Trigonal NaZr2PTe2 from first principles

NaZr2PTe2 was modelled from NaZr2AsTe2 (R-3m) by replacing As by P.

Our DFT code relaxed the cell in r2SCAN, with our DFT code's soft PAW datasets, plane waves to 500 eV, Gaussian smearing of 0.1 eV. A copy was also relaxed with the hybrid HSE06 (our DFT code), PBEsol (our DFT code) and the machine-learned potential MACE-MPA-0.

Computing times, on virtual CPUs of a shared AMD EPYC server
Method | k-points | One run
r2SCAN (our DFT code) | 11×11×11 | 2.1 min on 1 CPU
PBEsol (our DFT code) | 11×11×11 | 75 s on 1 CPU
TPSS (VASP) | 11×11×11 | not given
HSE06 (our DFT code) | 9×9×9 | 37 s on 12 CPUs
MACE-MPA-0 | n/a | under 1 s on 1 CPU
One run is the wall time to compute the 6-atom cell from scratch, at fixed geometry with those k-points, plus any analysis of its bands, orbitals and charges, which differs between methods.

The formation energy's elemental references include orthorhombic P. HSE06 tends to make a metal's bands too wide and its moments too large, so a GGA is often nearer to measurement. The density of states is a broadened average over interpolated bands, and can be 20% or more from the value at the Fermi level itself.

Formation energy (eV/atom): r2SCAN gives −1.329, HSE06 gives −1.317, PBEsol gives −1.193, MACE-MPA-0 gives −1.154
Volume per atom (Å³): r2SCAN gives 24.35, HSE06 gives 24.03, PBEsol gives 23.55, MACE-MPA-0 gives 24.25
Bulk modulus (GPa): PBEsol gives 60, MACE-MPA-0 gives 54
Density of states at E_F (states/eV per atom): r2SCAN gives 0.27, HSE06 gives 0.20, PBEsol gives 0.29
Shear modulus (GPa): PBEsol gives 35, MACE-MPA-0 gives 30
Debye temperature from elasticity (K): PBEsol gives 283, MACE-MPA-0 gives 263
Highest phonon at Γ (cm⁻¹): r2SCAN gives 347, HSE06 gives 358, PBEsol gives 365, MACE-MPA-0 gives 330

It has no band gap in r2SCAN, and the states at the Fermi level are mainly Zr d and Te p. It has none in HSE06 either.

At 0 K, r2SCAN finds no imaginary vibration at the zone centre.

{"space_group": "R-3m (No. 166, hexagonal axes)", "abc_angstrom": [3.946, 3.946, 32.505], "angles": [90, 90, 120], "sites": [["Na", "3a", 0, 0, 0], ["P", "3b", 0, 0, 0.5], ["Zr", "6c", 0, 0, 0.1257], ["Te", "6c", 0, 0, 0.2659]]}